Relaxed structures: SnGe9

One point defect at a time was put into SnGe9: Ge vacancy (site 2 of 9); Ge vacancy (site 3 of 9); Ge vacancy (site 8 of 9). The perfect cell has 30 atoms. Its lattice was held, and the atoms relaxed.

SnGe9 (Cm), relaxed in r2SCAN (VASP):
{"group": "Cm", "cell": {"a": 7.067, "b": 4.08, "c": 16.834, "beta": 98.04}, "sites": [["Ge", "2a", 0.0035, 0, 0.0103], ["Ge", "2a", 0.0524, 0, 0.157], ["Ge", "2a", 0.0969, 0.5, 0.7907], ["Ge", "2a", 0.1984, 0, 0.5951], ["Ge", "2a", 0.2476, 0, 0.7428], ["Ge", "2a", 0.3, 0.5, 0.4], ["Ge", "2a", 0.3492, 0.5, 0.5476], ["Ge", "2a", 0.4016, 0, 0.2048], ["Ge", "2a", 0.4508, 0, 0.3524], ["Sn", "2a", 0.1498, 0.5, 0.9494]]}

SnGe9 (started in Cm), relaxed in AM05 (VASP):
{"group": "R3m", "cell": {"a": 4.1, "c": 50.235}, "sites": [["Ge", "3a", 0, 0, 0.0034], ["Ge", "3a", 0, 0, 0.0523], ["Ge", "3a", 0, 0, 0.1984], ["Ge", "3a", 0, 0, 0.2477], ["Ge", "3a", 0, 0, 0.4016], ["Ge", "3a", 0, 0, 0.4508], ["Ge", "3a", 0, 0, 0.5969], ["Ge", "3a", 0, 0, 0.8], ["Ge", "3a", 0, 0, 0.8492], ["Sn", "3a", 0, 0, 0.6497]]}

SnGe9 (started in Cm), relaxed in LDA (CP2K):
{"group": "R3m", "cell": {"a": 4.018, "c": 49.217}, "sites": [["Ge", "3a", 0, 0, 0.0033], ["Ge", "3a", 0, 0, 0.0523], ["Ge", "3a", 0, 0, 0.1985], ["Ge", "3a", 0, 0, 0.2477], ["Ge", "3a", 0, 0, 0.4015], ["Ge", "3a", 0, 0, 0.4508], ["Ge", "3a", 0, 0, 0.597], ["Ge", "3a", 0, 0, 0.8], ["Ge", "3a", 0, 0, 0.8493], ["Sn", "3a", 0, 0, 0.6499]]}

A neutral Ge vacancy (site 2 of 9) in SnGe9 (Cm), 30-atom cell, relaxed in r2SCAN (VASP):
29
Lattice="0 -7.0668 0 -6.12 3.5334 0 2.04 -1.1778 -16.6689" pbc="T T T"
Ge -0.012 -5.246 -16.567
Ge -1.583 -0.9 -16.567
Ge 1.578 -0.911 -16.579
Ge -0.003 -4.746 -14.084
Ge -2.012 -1.158 -14.084
Ge -4.113 2.375 -14.09
Ge -4.077 -2.352 -13.239
Ge -0.002 -2.36 -13.239
Ge -2.048 1.183 -13.238
Ge 0.002 -2.372 -10.748
Ge -4.065 -2.349 -10.748
Ge -2.054 1.186 -10.746
Ge -2.039 -3.533 -9.91
Ge -4.08 -0.001 -9.91
Ge 0.003 -0.002 -9.945
Ge -2.037 -3.532 -7.424
Ge -4.08 -0.003 -7.424
Ge 0.007 -0.004 -7.442
Ge -0.007 -4.721 -6.604
Ge -2.035 -1.167 -6.604
Ge -4.069 2.349 -6.602
Ge 0.061 -4.68 -4.117
Ge -2.036 -1.246 -4.117
Ge -4.138 2.389 -4.111
Ge -4.077 -2.354 -3.316
Ge 0 -2.359 -3.316
Sn -2.036 1.175 -2.986
Sn -0.007 -2.359 -0.643
Sn -4.08 -2.348 -0.643

A neutral Ge vacancy (site 2 of 9) in SnGe9 (Cm), 30-atom cell, relaxed in PBEsol (Quantum ESPRESSO) (doubtful: it relaxed to a cell whose proportions differ from the given one's by over 8%):
29
Lattice="0 -7.0607 0 -6.1147 3.5303 0 2.0382 -1.1768 -16.6593" pbc="T T T"
Ge -0.007 -5.3 -16.598
Ge -1.529 -0.874 -16.598
Ge 1.522 -0.878 -16.609
Ge -0.001 -4.741 -14.107
Ge -2.009 -1.159 -14.107
Ge -4.107 2.371 -14.114
Ge -4.074 -2.352 -13.253
Ge 0 -2.357 -13.253
Ge -2.044 1.18 -13.249
Ge 0.001 -2.371 -10.755
Ge -4.061 -2.345 -10.755
Ge -2.055 1.186 -10.747
Ge -2.039 -3.527 -9.905
Ge -4.08 -0.001 -9.905
Ge 0.003 -0.002 -9.946
Ge -2.037 -3.525 -7.412
Ge -4.08 -0.003 -7.412
Ge 0.007 -0.004 -7.435
Ge -0.012 -4.718 -6.584
Ge -2.035 -1.161 -6.584
Ge -4.065 2.347 -6.581
Ge 0.041 -4.688 -4.092
Ge -2.034 -1.221 -4.092
Ge -4.113 2.374 -4.085
Ge -4.074 -2.352 -3.299
Ge 0 -2.357 -3.299
Sn -2.033 1.174 -2.861
Sn -0.003 -2.355 -0.627
Sn -4.077 -2.35 -0.627

A neutral Ge vacancy (site 2 of 9) in SnGe9 (Cm), 30-atom cell, relaxed in LDA (CP2K):
29
Lattice="0 -6.9599 0 -6.0274 3.4799 0 2.0091 -1.16 -16.4055" pbc="T T T"
Ge -0.011 -5.183 -16.331
Ge -1.544 -0.878 -16.331
Ge 1.539 -0.889 -16.345
Ge -0.004 -4.672 -13.876
Ge -1.983 -1.141 -13.876
Ge -4.05 2.338 -13.884
Ge -4.019 -2.318 -13.041
Ge -0.002 -2.321 -13.041
Ge -2.017 1.164 -13.038
Ge -4.004 -2.312 -10.584
Ge 0.001 -2.336 -10.584
Ge -2.024 1.169 -10.579
Ge -2.009 -3.478 -9.753
Ge -4.02 -0.001 -9.753
Ge 0.003 -0.001 -9.789
Ge -2.007 -3.477 -7.3
Ge -4.02 -0.004 -7.3
Ge 0.008 -0.004 -7.32
Ge -0.01 -4.651 -6.49
Ge -2.004 -1.146 -6.49
Ge -4.006 2.313 -6.487
Ge 0.047 -4.619 -4.037
Ge -2.004 -1.211 -4.037
Ge -4.058 2.343 -4.03
Ge -4.014 -2.319 -3.258
Ge 0.001 -2.324 -3.258
Sn -2.002 1.156 -2.869
Sn -4.017 -2.313 -0.635
Sn -0.005 -2.324 -0.635

A neutral Ge vacancy (site 8 of 9) in SnGe9 (Cm), 30-atom cell, relaxed in r2SCAN (VASP):
29
Lattice="0 -7.0668 0 -6.12 3.5334 0 2.04 -1.1778 -16.6689" pbc="T T T"
Ge 0.009 -4.711 -16.36
Ge -4.076 2.347 -16.36
Ge -2.028 -1.185 -16.343
Ge 0.014 -4.525 -13.903
Ge -1.871 -1.275 -13.877
Ge -4.235 2.251 -13.903
Ge -2.032 -5.884 -13.285
Ge -4.08 -2.365 -13.285
Ge -0.017 -2.346 -11.115
Ge -2.047 -5.882 -10.829
Ge -4.09 -2.353 -10.829
Ge -2.016 -3.508 -10.094
Ge -4.124 0.026 -10.105
Ge -0.01 -0.033 -10.094
Ge -2.021 -3.518 -7.603
Ge -4.106 0.015 -7.61
Ge -0.004 -0.024 -7.603
Ge -4.074 -4.705 -6.791
Ge -0.002 -4.72 -6.791
Ge -2.054 -1.17 -6.786
Ge -4.075 -4.708 -4.303
Ge 0 -4.717 -4.303
Ge -2.047 -1.174 -4.291
Ge -2.041 -5.883 -3.47
Ge -4.086 -2.358 -3.47
Ge 0.006 -2.359 -3.485
Sn -0.004 -2.353 -0.801
Sn -4.055 -2.347 -0.794
Sn -2.035 1.152 -0.794

A neutral Ge vacancy (site 8 of 9) in SnGe9 (Cm), 30-atom cell, relaxed in PBEsol (Quantum ESPRESSO) (doubtful: it relaxed to a cell whose proportions differ from the given one's by over 8%):
29
Lattice="0 -7.0607 0 -6.1147 3.5303 0 2.0382 -1.1768 -16.6593" pbc="T T T"
Ge 0.005 -4.701 -16.297
Ge -2.033 -1.18 -16.28
Ge -4.079 2.346 -16.297
Ge 0.009 -4.429 -13.821
Ge -1.79 -1.32 -13.8
Ge -4.313 2.206 -13.821
Ge -2.034 -5.881 -13.31
Ge -4.077 -2.358 -13.31
Ge -0.01 -2.348 -11.236
Ge -2.041 -5.88 -10.848
Ge -4.081 -2.353 -10.848
Ge -1.997 -3.5 -10.122
Ge -0.006 -0.051 -10.122
Ge -4.127 0.029 -10.129
Ge -2.013 -3.513 -7.623
Ge -4.103 0.015 -7.627
Ge -0.003 -0.03 -7.623
Ge -4.066 -4.7 -6.799
Ge -0.001 -4.72 -6.799
Ge -2.053 -1.168 -6.79
Ge -4.069 -4.703 -4.303
Ge 0 -4.716 -4.303
Ge -2.046 -1.172 -4.285
Ge -2.039 -5.875 -3.457
Ge -4.084 -2.357 -3.457
Ge 0.009 -2.359 -3.479
Sn -4.054 -2.341 -0.779
Sn -0.011 -2.347 -0.793
Sn -2.038 1.151 -0.779

A neutral Ge vacancy (site 8 of 9) in SnGe9 (Cm), 30-atom cell, relaxed in AM05 (VASP):
29
Lattice="0 -7.1011 0 -6.1497 3.5505 0 2.0499 -1.1835 -16.7449" pbc="T T T"
Ge 0.006 -4.732 -16.401
Ge -2.044 -1.187 -16.381
Ge -4.099 2.36 -16.401
Ge 0.01 -4.479 -13.914
Ge -1.818 -1.318 -13.89
Ge -4.316 2.231 -13.914
Ge -2.045 -5.915 -13.374
Ge -4.1 -2.372 -13.374
Ge -0.012 -2.36 -11.248
Ge -2.054 -5.913 -10.9
Ge -4.106 -2.366 -10.9
Ge -2.016 -3.523 -10.166
Ge -4.148 0.028 -10.174
Ge -0.007 -0.044 -10.166
Ge -2.027 -3.533 -7.654
Ge -4.127 0.016 -7.659
Ge -0.004 -0.029 -7.654
Ge -4.091 -4.727 -6.83
Ge -0.002 -4.745 -6.83
Ge -2.065 -1.175 -6.822
Ge -4.093 -4.73 -4.322
Ge 0 -4.742 -4.322
Ge -2.057 -1.179 -4.306
Ge -2.051 -5.91 -3.475
Ge -4.107 -2.37 -3.475
Ge 0.008 -2.372 -3.494
Sn -4.074 -2.354 -0.786
Sn -0.011 -2.361 -0.797
Sn -2.048 1.154 -0.786

A neutral Ge vacancy (site 8 of 9) in SnGe9 (Cm), 30-atom cell, relaxed in LDA (CP2K):
29
Lattice="0 -6.9599 0 -6.0274 3.4799 0 2.0091 -1.16 -16.4055" pbc="T T T"
Ge 0.006 -4.628 -16.08
Ge -1.996 -1.168 -16.068
Ge -4.026 2.309 -16.08
Ge 0.009 -4.381 -13.64
Ge -1.78 -1.292 -13.625
Ge -4.238 2.183 -13.64
Ge -2.005 -5.797 -13.096
Ge -4.019 -2.325 -13.096
Ge -0.009 -2.315 -11.022
Ge -2.012 -5.796 -10.674
Ge -4.023 -2.319 -10.674
Ge -1.975 -3.454 -9.956
Ge -4.062 0.025 -9.962
Ge -0.005 -0.043 -9.956
Ge -1.986 -3.463 -7.496
Ge -4.045 0.015 -7.5
Ge -0.003 -0.029 -7.496
Ge -0.002 -4.65 -6.689
Ge -4.01 -4.633 -6.689
Ge -2.023 -1.152 -6.68
Ge -4.012 -4.636 -4.233
Ge 0 -4.648 -4.233
Ge -2.017 -1.156 -4.216
Ge -2.01 -5.791 -3.403
Ge -4.026 -2.324 -3.403
Ge 0.008 -2.325 -3.422
Sn -4.001 -2.312 -0.768
Sn -0.006 -2.316 -0.778
Sn -2.007 1.141 -0.768
